Relaxed structures: Cu4Al

Films of Cu4Al with (10-11) faces were cut to different thicknesses. Each has the bulk's composition, and bare surfaces. Indices refer to the conventional cell of the ordered crystal (R-3m). On the cubic axes of the simpler crystal in which Al and Cu aren't told apart, (10-11) is of the type {733}. The in-plane lattice was held at the bulk's, and all atoms relaxed.

The (10-11) surface of Cu4Al (R-3m), 4.5 Å film, relaxed in PBEsol (VASP):
10
Lattice="2.6202 0 0 -1.3101 10.2163 0 0 0 17.0699" pbc="T T F"
Cu 0 3.142 6.878
Cu 0 9.262 7.099
Al 1.31 5.176 7.198
Cu 0 0.951 7.909
Cu 0 7.054 8.1
Cu 1.31 2.83 8.97
Cu 1.31 8.933 9.161
Al 0 4.708 9.872
Cu 1.31 0.622 9.971
Cu 1.31 6.743 10.192

The (10-11) surface of Cu4Al (R-3m), 6.8 Å film, relaxed in PBEsol (VASP):
15
Lattice="2.6202 0 0 -1.3101 10.2163 0 0 0 19.3278" pbc="T T F"
Cu 0 3.142 6.826
Al 1.31 5.201 7.116
Cu 0 9.248 7.169
Cu 0 0.952 7.954
Cu 0 7.03 8.205
Cu 1.31 2.88 8.896
Cu 1.31 8.977 9.212
Al 0 4.859 9.664
Cu 1.31 0.741 10.116
Cu 1.31 6.839 10.432
Cu 0 2.688 11.122
Cu 0 8.766 11.373
Cu 0 0.471 12.159
Al 1.31 4.518 12.212
Cu 0 6.577 12.502

The (10-11) surface of Cu4Al (R-3m), 9.0 Å film, relaxed in PBEsol (VASP):
20
Lattice="2.6202 0 0 -1.3101 10.2163 0 0 0 21.5857" pbc="T T F"
Cu 0 3.181 6.84
Al 1.31 5.255 7.018
Cu 0 9.248 7.214
Cu 0 0.956 7.977
Cu 0 7.037 8.247
Cu 1.31 2.862 8.892
Cu 1.31 8.983 9.266
Al 0 4.874 9.557
Cu 1.31 0.741 10.173
Cu 1.31 6.828 10.505
Cu 0 2.725 11.08
Cu 0 8.811 11.413
Al 1.31 4.678 12.029
Cu 0 0.57 12.32
Cu 0 6.69 12.693
Cu 1.31 2.516 13.339
Cu 1.31 8.596 13.609
Cu 1.31 0.304 14.372
Al 0 4.297 14.568
Cu 1.31 6.372 14.746
